Relaxed structures: Si2CGe

In Si2CGe, one C atom in 9 was replaced by B, P or As. All runs used one cell of 36 atoms, in which the atoms and the lattice relaxed.

B substituting for C in Si2CGe (P3m1), 1 in 9, relaxed in PBEsol (GPAW):
{"group": "R3m", "cell": {"a": 10.288, "c": 17.927}, "sites": [["B", "3a", 0, 0, 0.237], ["C", "3a", 0, 0, 0.5685], ["C", "3a", 0, 0, 0.9025], ["C", "18c", 0.0015, 0.3366, 0.2362], ["Ge", "9b", 0.1085, 0.5543, 0.0651], ["Ge", "9b", 0.1103, 0.5551, 0.7304], ["Ge", "9b", 0.1103, 0.5552, 0.3989], ["Si", "3a", 0, 0, 0.1262], ["Si", "3a", 0, 0, 0.4609], ["Si", "3a", 0, 0, 0.7955], ["Si", "9b", 0.1063, 0.5532, 0.9316], ["Si", "9b", 0.1099, 0.555, 0.5978], ["Si", "9b", 0.1105, 0.5552, 0.2647], ["Si", "18c", 0.001, 0.3333, 0.1295]]}

P substituting for C in Si2CGe (P3m1), 1 in 9, relaxed in PBEsol (GPAW):
{"group": "R3m", "cell": {"a": 10.467, "c": 17.834}, "sites": [["C", "3a", 0, 0, 0.5674], ["C", "3a", 0, 0, 0.9042], ["C", "18c", 0.003, 0.3278, 0.5696], ["Ge", "9b", 0.1003, 0.5502, 0.73], ["Ge", "9b", 0.1069, 0.5534, 0.0676], ["Ge", "9b", 0.1103, 0.2206, 0.7338], ["P", "3a", 0, 0, 0.2353], ["Si", "3a", 0, 0, 0.1096], ["Si", "3a", 0, 0, 0.4588], ["Si", "3a", 0, 0, 0.7968], ["Si", "9b", 0.0758, 0.5379, 0.9355], ["Si", "9b", 0.1093, 0.2185, 0.5982], ["Si", "9b", 0.1105, 0.5552, 0.5968], ["Si", "18c", 0.001, 0.3334, 0.7958]]}

As substituting for C in Si2CGe (P3m1), 1 in 9, relaxed in PBEsol (GPAW):
{"group": "R3m", "cell": {"a": 10.512, "c": 17.849}, "sites": [["As", "3a", 0, 0, 0.2356], ["C", "3a", 0, 0, 0.567], ["C", "3a", 0, 0, 0.9046], ["C", "18c", 0.0034, 0.3257, 0.5697], ["Ge", "9b", 0.0982, 0.5491, 0.7294], ["Ge", "9b", 0.1056, 0.5528, 0.068], ["Ge", "9b", 0.1103, 0.2206, 0.7344], ["Si", "3a", 0, 0, 0.1046], ["Si", "3a", 0, 0, 0.4579], ["Si", "3a", 0, 0, 0.7972], ["Si", "9b", 0.0682, 0.5341, 0.9366], ["Si", "9b", 0.1088, 0.2177, 0.5982], ["Si", "9b", 0.1104, 0.5552, 0.5963], ["Si", "18c", 0.001, 0.3336, 0.7961]]}
